Relaxed structures: MnS

One point defect at a time was put into MnS: S vacancy; Mn vacancy; S interstitial. The perfect cell has 28 atoms. Its lattice was held, and the atoms relaxed.

A neutral Mn vacancy in MnS (R-3m), 28-atom cell, spin-polarized, relaxed in PBEsol (GPAW):
{"group": "R-3", "cell": {"a": 9.469, "c": 17.31}, "sites": [["Mn", "3b", 0, 0, 0.5], ["Mn", "18f", 0.0414, 0.8058, 0.1624], ["Mn", "18f", 0.0602, 0.8098, 0.6717], ["S", "6c", 0, 0, 0.2492], ["S", "18f", 0.0414, 0.7959, 0.9128], ["S", "18f", 0.0459, 0.8105, 0.4149]]}

A neutral S interstitial in MnS (R-3m), 28-atom cell, spin-polarized, relaxed in PBEsol (GPAW):
29
Lattice="-3.5789 -4.0626 5.8196 5.3684 -5.0957 2.8974 1.7895 7.162 2.9469" pbc="T T T"
S 1.91 -0.837 1.535
Mn 0.176 -1.742 2.85
Mn 1.711 1.237 2.872
Mn 3.614 -2.051 3.017
S 1.711 -3.032 4.302
S -1.659 -2.906 4.277
S 3.305 0.083 4.307
S 1.902 3.16 4.448
S 0.012 0.095 4.513
S 4.956 -3.232 4.671
Mn -1.745 -1.008 5.567
Mn 0.016 2.303 5.618
Mn 0.05 -4.094 5.678
Mn 1.851 -1.097 5.849
Mn 3.564 -4.718 5.93
Mn -3.306 -3.608 5.856
Mn 3.659 2.002 5.895
Mn 5.37 -1.351 6.136
S 5.453 0.881 7.143
S 1.634 -5.166 7.162
S -0.15 -1.898 7.231
S 1.903 1.014 7.274
S 3.454 -2.092 7.385
S -1.014 1.496 7.639
Mn 3.689 0.052 8.62
Mn 1.502 -2.818 8.661
Mn 0.244 -0.162 8.835
S 2.634 -4.524 9.934
S 1.869 -1.044 10.272
